Crystal record: Sr3Ta2HfO9 (P-3m1)

Sr3Ta2HfO9 was derived from Sr3Ta2TiO9 (P-3m1) by replacing Ti by Hf.

We optimised the atoms and lattice with plane-wave r2SCAN in our DFT code, keeping the symmetry. For comparison we relaxed it with the hybrid HSE06 (our DFT code), PBEsol (our DFT code) and the machine-learned potential MACE-MPA-0.

Computing times, on virtual CPUs of a shared AMD EPYC server
Method | k-points | One run
r2SCAN (our DFT code) | 6×6×4 | 48 s on 1 CPU
r2SCAN (VASP) | 6×6×4 | not given
PBEsol (our DFT code) | 6×6×4 | 26 s on 1 CPU
revTPSS (VASP) | 6×6×4 | not given
TM (VASP) | 6×6×4 | not given
HSE06 (our DFT code) | 6×6×4 | 57 s on 6 CPUs
MACE-MPA-0 | n/a | under 1 s on 1 CPU
One run is the wall time to compute the 15-atom cell from scratch, at fixed geometry with those k-points, plus any analysis of its bands, orbitals and charges, which differs between methods.

HSE06 tends to make a metal's bands too wide and its moments too large, so a GGA is often nearer to measurement. The density of states is a broadened average over interpolated bands, and can be 20% or more from the value at the Fermi level itself.

The crystal is trigonal (P-3m1). Its primitive cell in fractional coordinates:
a, b, c = 5.746, 5.746, 7.017 Å; α, β, γ = 90°, 90°, 120°
O 0.5 0 0
O 0 0.5 0
O 0.5 0.5 0
O 0.169 0.831 0.6708
O 0.831 0.169 0.3292
O 0.169 0.338 0.6708
O 0.831 0.662 0.3292
O 0.662 0.831 0.6708
O 0.338 0.169 0.3292
Hf 0 0 0.5
Sr 0 0 0
Sr 0.3333 0.6667 0.3352
Sr 0.6667 0.3333 0.6648
Ta 0.3333 0.6667 0.8375
Ta 0.6667 0.3333 0.1625

Property | r2SCAN | HSE06 | PBEsol | MACE-MPA-0
Formation energy (eV/atom) | −3.276 | −3.061 | −3.090 | −3.166
Volume per atom (Å³) | 13.38 | 13.34 | 13.24 | 13.64
Bulk modulus (GPa) | 191 | 192 | 189 | 167
Density of states within 0.4 eV of E_F (states/eV per atom) | 0.21 | 0.19 | 0.21 | n/a
Shear modulus (GPa) | 88 | 83 | 84 | 72
Debye temperature from elasticity (K) | 469 | 455 | 459 | 427
Highest phonon at Γ (cm⁻¹) | n/a | 791 | 788 | 680

It has no band gap in r2SCAN, and the states at the Fermi level are mainly Ta d. It has none in HSE06 either.

At 0 K, PBEsol finds no imaginary vibration at the zone centre, though MACE-MPA-0 finds a vibration that is very soft or unstable.